Relaxed structures: Mg3Cd3SeTe5

One point defect at a time was put into Mg3Cd3SeTe5: Cd-on-Mg antisite (site 1 of 3); Cd-on-Te antisite (site 1 of 5); Se interstitial. The perfect cell has 36 atoms. Its lattice was held, and the atoms relaxed.

A neutral Cd-on-Mg antisite (site 1 of 3) in Mg3Cd3SeTe5 (P3m1), 36-atom cell, relaxed in r2SCAN (VASP):
{"group": "P31m", "cell": {"a": 7.891, "c": 22.264}, "sites": [["Cd", "1a", 0, 0, 0.0048], ["Cd", "1a", 0, 0, 0.6622], ["Cd", "2b", "1/3", "2/3", 0.0056], ["Cd", "3c", 0, 0.6662, 0.8326], ["Cd", "3c", 0, 0.667, 0.178], ["Mg", "1a", 0, 0, 0.3272], ["Mg", "2b", "1/3", "2/3", 0.3266], ["Mg", "2b", "1/3", "2/3", 0.6626], ["Mg", "3c", 0, 0.6652, 0.4945], ["Se", "1a", 0, 0, 0.2118], ["Se", "2b", "1/3", "2/3", 0.2114], ["Te", "1a", 0, 0, 0.5346], ["Te", "1a", 0, 0, 0.8775], ["Te", "2b", "1/3", "2/3", 0.537], ["Te", "2b", "1/3", "2/3", 0.8783], ["Te", "3c", 0, 0.6623, 0.7052], ["Te", "3c", 0, 0.6662, 0.369], ["Te", "3c", 0, 0.6671, 0.0504]]}

A neutral Cd-on-Mg antisite (site 1 of 3) in Mg3Cd3SeTe5 (P3m1), 36-atom cell, relaxed in PBEsol (VASP):
{"group": "P31m", "cell": {"a": 7.841, "c": 22.121}, "sites": [["Cd", "1a", 0, 0, 0.3368], ["Cd", "1a", 0, 0, 0.995], ["Cd", "2b", "1/3", "2/3", 0.9947], ["Cd", "3c", 0, 0.6666, 0.1665], ["Cd", "3c", 0, 0.6668, 0.8229], ["Mg", "1a", 0, 0, 0.6739], ["Mg", "2b", "1/3", "2/3", 0.3364], ["Mg", "2b", "1/3", "2/3", 0.6742], ["Mg", "3c", 0, 0.6656, 0.5053], ["Se", "1a", 0, 0, 0.79], ["Se", "2b", "1/3", "2/3", 0.7903], ["Te", "1a", 0, 0, 0.122], ["Te", "1a", 0, 0, 0.464], ["Te", "2b", "1/3", "2/3", 0.1216], ["Te", "2b", "1/3", "2/3", 0.4623], ["Te", "3c", 0, 0.6642, 0.2934], ["Te", "3c", 0, 0.6664, 0.6312], ["Te", "3c", 0, 0.6669, 0.9503]]}

A neutral Cd-on-Te antisite (site 1 of 5) in Mg3Cd3SeTe5 (P3m1), 36-atom cell, spin-polarized, relaxed in r2SCAN (VASP):
{"group": "P31m", "cell": {"a": 7.891, "c": 22.264}, "sites": [["Cd", "1a", 0, 0, 0.0123], ["Cd", "1a", 0, 0, 0.8867], ["Cd", "2b", "1/3", "2/3", 0.004], ["Cd", "3c", 0, 0.6648, 0.1793], ["Cd", "3c", 0, 0.676, 0.83], ["Mg", "1a", 0, 0, 0.3263], ["Mg", "1a", 0, 0, 0.6607], ["Mg", "2b", "1/3", "2/3", 0.3277], ["Mg", "2b", "1/3", "2/3", 0.6615], ["Mg", "3c", 0, 0.6666, 0.4944], ["Se", "1a", 0, 0, 0.2111], ["Se", "2b", "1/3", "2/3", 0.2127], ["Te", "1a", 0, 0, 0.5357], ["Te", "2b", "1/3", "2/3", 0.5361], ["Te", "2b", "1/3", "2/3", 0.8761], ["Te", "3c", 0, 0.6614, 0.0516], ["Te", "3c", 0, 0.6673, 0.3692], ["Te", "3c", 0, 0.6675, 0.7024]]}

A neutral Cd-on-Te antisite (site 1 of 5) in Mg3Cd3SeTe5 (P3m1), 36-atom cell, spin-polarized, relaxed in PBEsol (VASP) (doubtful):
{"group": "P31m", "cell": {"a": 7.841, "c": 22.121}, "sites": [["Cd", "1a", 0, 0, 0.1129], ["Cd", "1a", 0, 0, 0.9844], ["Cd", "2b", "1/3", "2/3", 0.9976], ["Cd", "3c", 0, 0.6655, 0.8214], ["Cd", "3c", 0, 0.6755, 0.1677], ["Mg", "1a", 0, 0, 0.3387], ["Mg", "1a", 0, 0, 0.6748], ["Mg", "2b", "1/3", "2/3", 0.3365], ["Mg", "2b", "1/3", "2/3", 0.6741], ["Mg", "3c", 0, 0.6658, 0.5056], ["Se", "1a", 0, 0, 0.7912], ["Se", "2b", "1/3", "2/3", 0.7903], ["Te", "1a", 0, 0, 0.464], ["Te", "2b", "1/3", "2/3", 0.1243], ["Te", "2b", "1/3", "2/3", 0.4625], ["Te", "3c", 0, 0.6604, 0.95], ["Te", "3c", 0, 0.6669, 0.6314], ["Te", "3c", 0, 0.6687, 0.295]]}

A neutral Se interstitial in Mg3Cd3SeTe5 (P3m1), 36-atom cell, relaxed in r2SCAN (VASP):
37
Lattice="0 -7.8907 0 -6.8336 -3.9454 0 0 0 -22.2642" pbc="T T T"
Cd -4.626 -5.224 -22.251
Cd -0.067 -5.217 -22.251
Te -2.327 -9.176 -19.57
Te -4.61 -5.233 -19.452
Te -0.05 -5.225 -19.451
Cd -4.58 -10.476 -18.49
Cd -2.328 -6.576 -18.49
Cd -0.079 -2.583 -18.478
Te -4.593 -10.489 -15.675
Te -2.324 -6.558 -15.675
Te -0.053 -2.599 -15.665
Mg -4.599 -5.232 -14.77
Mg -0.046 -5.236 -14.77
Mg -2.324 -9.178 -14.739
Te -2.314 -9.185 -11.97
Te -4.592 -5.235 -11.996
Te -0.039 -5.241 -11.997
Mg -4.599 -10.5 -11.056
Mg -2.317 -6.549 -11.057
Mg -0.029 -2.613 -11.065
Te -4.555 -10.497 -8.286
Te -6.816 -6.587 -8.294
Te -2.298 -6.589 -8.287
Mg -0.014 -5.272 -7.381
Mg -4.553 -5.244 -7.381
Mg -2.232 -1.342 -7.276
Se -1.219 -8.42 -4.909
Se -2.43 -2.628 -4.909
Se -6.695 -9.214 -4.784
Se -4.482 -5.38 -4.784
Cd -6.571 -6.729 -3.828
Cd -2.202 -6.203 -3.809
Cd -4.841 -2.886 -3.809
Te -0.036 -2.609 -1.054
Te -4.657 -10.504 -1.026
Te -2.343 -6.495 -1.026
Cd -2.342 -9.168 -0.151

A neutral Se interstitial in Mg3Cd3SeTe5 (P3m1), 36-atom cell, relaxed in PBEsol (VASP):
37
Lattice="0 -7.8414 0 -6.7908 -3.9207 0 0 0 -22.1208" pbc="T T T"
Cd -4.594 -5.193 -22.113
Cd -0.063 -5.186 -22.113
Te -2.311 -9.118 -19.445
Te -4.58 -5.2 -19.334
Te -0.048 -5.192 -19.334
Cd -4.551 -10.411 -18.394
Cd -2.311 -6.532 -18.394
Cd -0.076 -2.568 -18.381
Te -4.564 -10.42 -15.605
Te -2.311 -6.519 -15.605
Te -0.057 -2.58 -15.595
Mg -2.312 -9.119 -14.653
Mg -4.572 -5.197 -14.699
Mg -0.048 -5.203 -14.698
Te -2.307 -9.123 -11.892
Te -4.57 -5.197 -11.934
Te -0.047 -5.206 -11.933
Mg -4.582 -10.432 -10.982
Mg -2.311 -6.499 -10.983
Mg -0.031 -2.596 -10.995
Te -4.542 -10.422 -8.22
Te -6.774 -6.545 -8.233
Te -2.301 -6.54 -8.221
Mg -4.538 -5.196 -7.3
Mg -0.034 -5.236 -7.301
Mg -2.227 -1.329 -7.241
Se -1.167 -8.369 -4.893
Se -2.391 -2.651 -4.893
Se -6.654 -9.169 -4.708
Se -4.445 -5.341 -4.707
Cd -6.544 -6.681 -3.781
Cd -2.185 -6.207 -3.765
Cd -4.772 -2.851 -3.765
Te -4.621 -10.438 -1.004
Te -2.324 -6.461 -1.003
Te -0.036 -2.592 -1.029
Cd -2.326 -9.112 -0.138
